Relaxed structures: Zn4Cu3

In Zn4Cu3, every Zn atom was replaced by Li, Ni or Ag. Each began in the structure of Zn4Cu3, and the atoms and the lattice relaxed within its symmetry.

Zn4Cu3 (I4/mmm), relaxed in HSE12s (doubtful: it relaxed to a cell whose proportions differ from the given one's by over 8%):
{"group": "I4/mmm", "cell": {"a": 2.976, "c": 21.389}, "sites": [["Cu", "2a", 0, 0, 0], ["Cu", "4e", 0, 0, 0.2828], ["Zn", "4e", 0, 0, 0.1498], ["Zn", "4e", 0, 0, 0.4302]]}

Li4Cu3 (I4/mmm), relaxed in r2SCAN:
{"group": "I4/mmm", "cell": {"a": 2.626, "c": 28.332}, "sites": [["Cu", "2a", 0, 0, 0], ["Cu", "4e", 0, 0, 0.2795], ["Li", "4e", 0, 0, 0.1546], ["Li", "4e", 0, 0, 0.4344]]}

Li4Cu3 (I4/mmm), relaxed in HSE06:
{"group": "I4/mmm", "cell": {"a": 2.688, "c": 28.168}, "sites": [["Cu", "2a", 0, 0, 0], ["Cu", "4e", 0, 0, 0.2801], ["Li", "4e", 0, 0, 0.153], ["Li", "4e", 0, 0, 0.4345]]}

Li4Cu3 (I4/mmm), relaxed in HSE12s:
{"group": "I4/mmm", "cell": {"a": 2.726, "c": 28.039}, "sites": [["Cu", "2a", 0, 0, 0], ["Cu", "4e", 0, 0, 0.2798], ["Li", "4e", 0, 0, 0.153], ["Li", "4e", 0, 0, 0.4344]]}

Ni4Cu3 (I4/mmm), spin-polarized, relaxed in r2SCAN (doubtful):
{"group": "I4/mmm", "cell": {"a": 2.87, "c": 18.611}, "sites": [["Cu", "2a", 0, 0, 0], ["Cu", "4e", 0, 0, 0.2867], ["Ni", "4e", 0, 0, 0.1394], ["Ni", "4e", 0, 0, 0.4269]]}

Ag4Cu3 (I4/mmm), relaxed in PBEsol:
{"group": "I4/mmm", "cell": {"a": 2.801, "c": 25.697}, "sites": [["Ag", "4e", 0, 0, 0.1518], ["Ag", "4e", 0, 0, 0.4301], ["Cu", "2a", 0, 0, 0], ["Cu", "4e", 0, 0, 0.2783]]}

Ag4Cu3 (I4/mmm), relaxed in r2SCAN:
{"group": "I4/mmm", "cell": {"a": 2.846, "c": 25.588}, "sites": [["Ag", "4e", 0, 0, 0.1526], ["Ag", "4e", 0, 0, 0.4303], ["Cu", "2a", 0, 0, 0], ["Cu", "4e", 0, 0, 0.2775]]}

Ag4Cu3 (I4/mmm), relaxed in HSE06:
{"group": "I4/mmm", "cell": {"a": 2.885, "c": 25.758}, "sites": [["Ag", "4e", 0, 0, 0.1525], ["Ag", "4e", 0, 0, 0.4298], ["Cu", "2a", 0, 0, 0], ["Cu", "4e", 0, 0, 0.2779]]}

Ag4Cu3 (I4/mmm), relaxed in HSE12s:
{"group": "I4/mmm", "cell": {"a": 2.899, "c": 25.782}, "sites": [["Ag", "4e", 0, 0, 0.1524], ["Ag", "4e", 0, 0, 0.4297], ["Cu", "2a", 0, 0, 0], ["Cu", "4e", 0, 0, 0.278]]}

Ni4Cu3 (I4/mmm), held on the lattice of Zn4Cu3, spin-polarized, relaxed in PBEsol:
{"group": "I4/mmm", "cell": {"a": 2.993, "c": 19.663}, "sites": [["Cu", "2a", 0, 0, 0], ["Cu", "4e", 0, 0, 0.2883], ["Ni", "4e", 0, 0, 0.1373], ["Ni", "4e", 0, 0, 0.4267]]}

Ni4Cu3 (I4/mmm), held on the lattice of Zn4Cu3, spin-polarized, relaxed in r2SCAN (doubtful):
{"group": "I4/mmm", "cell": {"a": 2.997, "c": 19.815}, "sites": [["Cu", "2a", 0, 0, 0], ["Cu", "4e", 0, 0, 0.2883], ["Ni", "4e", 0, 0, 0.1365], ["Ni", "4e", 0, 0, 0.4259]]}

Ni4Cu3 (I4/mmm), held on the lattice of Zn4Cu3, spin-polarized, relaxed in HSE06 (doubtful):
{"group": "I4/mmm", "cell": {"a": 2.963, "c": 21.288}, "sites": [["Cu", "2a", 0, 0, 0], ["Cu", "4e", 0, 0, 0.2856], ["Ni", "4e", 0, 0, 0.1424], ["Ni", "4e", 0, 0, 0.4276]]}

Ni4Cu3 (I4/mmm), held on the lattice of Zn4Cu3, spin-polarized, relaxed in HSE12s (doubtful):
{"group": "I4/mmm", "cell": {"a": 2.976, "c": 21.39}, "sites": [["Cu", "2a", 0, 0, 0], ["Cu", "4e", 0, 0, 0.2842], ["Ni", "4e", 0, 0, 0.1445], ["Ni", "4e", 0, 0, 0.4283]]}
